Relaxed structures: HfTi2GeO8

One point defect at a time was put into HfTi2GeO8: O vacancy (next to 1 Hf and 2 Ti); Ge-on-Ti antisite. The perfect cell has 24 atoms. Its lattice was held, and the atoms relaxed.

A neutral O vacancy (next to 1 Hf and 2 Ti) in HfTi2GeO8 (P2/m), 24-atom cell, spin-polarized, relaxed in PBE (VASP):
23
Lattice="-4.6431 3.0342 0.0123 4.6431 3.0342 -0.0123 0.0246 -3.0342 -9.3212" pbc="T T T"
Hf 0.316 -1.517 -9.129
O 3.685 0.093 -8.452
O -0.958 -0.093 -8.44
O 1.394 1.517 -7.811
O -3.062 1.517 -7.718
Ti -2.273 -0.104 -6.827
Ti 2.37 0.104 -6.839
O -1.368 1.517 -6.026
O 3.329 1.517 -5.918
O 0.897 0.003 -5.519
O 0.897 3.032 -5.519
Ge -0.094 1.517 -4.741
Ge -4.555 1.517 -4.597
O -0.863 0.038 -3.696
O -0.863 2.997 -3.696
O 1.308 1.517 -3.448
O -3.177 1.517 -3.257
Ti 2.205 2.879 -2.561
Ti -2.438 3.189 -2.549
O -1.491 4.551 -1.518
O -3.674 3.013 -0.998
O 0.969 3.056 -1.011
Hf -0.093 4.551 -0.006

A neutral Ge-on-Ti antisite in HfTi2GeO8 (P2/m), 24-atom cell, relaxed in PBE (VASP):
24
Lattice="-4.6431 3.0342 0.0123 4.6431 3.0342 -0.0123 0.0246 -3.0342 -9.3212" pbc="T T T"
O -0.952 0 -8.39
O 3.701 0 -8.376
O 1.472 -1.508 -7.778
O 1.472 1.508 -7.778
Ti -2.322 0 -6.867
Ti 2.332 0 -6.882
O -1.362 1.515 -5.985
O 3.281 1.52 -5.997
O 0.888 0 -5.502
O 0.888 3.034 -5.545
Ge 0.008 1.52 -4.634
Ge 0.008 4.549 -4.634
O -0.855 3.034 -3.769
O -0.878 0 -3.748
O -3.23 1.495 -3.317
O 1.413 1.539 -3.329
Ge 2.284 3.034 -2.476
Ti -2.276 3.034 -2.387
O -1.461 1.471 -1.561
O -1.461 4.597 -1.561
O 0.974 3.034 -1.034
O -3.646 3.034 -0.949
Hf -0.004 1.514 -0.018
Hf -0.004 4.555 -0.018
